Monoclinic Na6ZnAlSn from first principles

This crystal was modelled from Na6ZnSn2 (C2/m) by making a 2 + 2 superlattice of Sn and Al (001) planes.

Structure relaxed by PBE in our DFT code. Relaxed separately: the machine-learned potential SevenNet-l3i5.

Computing times, on virtual CPUs of a shared Intel Xeon (Granite Rapids) server
Method | k-points | One run
PBE (our DFT code) | 7×7×2 | 3.5 min on 1 CPU
SevenNet-l3i5 | n/a | under 1 s on 1 CPU
One run is the wall time to compute the 18-atom cell from scratch, at fixed geometry with those k-points, plus any analysis of its bands, orbitals and charges, which differs between methods.

The cell's proportions changed by 28% as it relaxed. The relaxed crystal lies within 0.1 Å of the higher symmetry R-3m. In a test of crystals so near a higher symmetry, about one in twenty had stopped over 1 meV per atom short of its minimum. The density of states is a broadened average over interpolated bands, and can be 20% or more from the value at the Fermi level itself.

Property | PBE | SevenNet-l3i5
Formation energy (eV/atom) | −0.030 | −0.049
Volume per atom (Å³) | 28.62 | 28.35
Bulk modulus (GPa) | n/a | 17
Density of states within 0.4 eV of E_F (states/eV per atom) | 0.35 | n/a

It has no band gap in PBE. Local-orbital PBE in the program CP2K has no result, as its relaxation didn't settle in 14 steps.

At 0 K, SevenNet-l3i5 finds no imaginary vibration in a supercell of 72 atoms.

The crystal is monoclinic (C2/m). Its primitive cell in extended XYZ format, in Å:
18
Lattice="5.4801 0 0 -2.7401 4.7181 0.4819 0 4.3255 20.3681" pbc="T T T"
Na 2.74 1.314 2.823
Na 2.74 3.474 13.005
Na 2.74 4.153 6.135
Na 2.74 6.31 16.379
Na 2.74 3.827 9.394
Na 2.74 5.99 19.598
Na 0 2.727 4.531
Na 0 4.896 14.655
Na 0 5.567 7.843
Na 0 7.733 18.029
Na 0 3.054 1.272
Na 0 5.216 11.436
Zn 2.74 4.712 0.543
Zn 0 2.169 10.123
Al 2.74 4.475 3
Al 0 2.405 7.666
Sn 2.74 6.634 13.195
Sn 0 4.572 17.839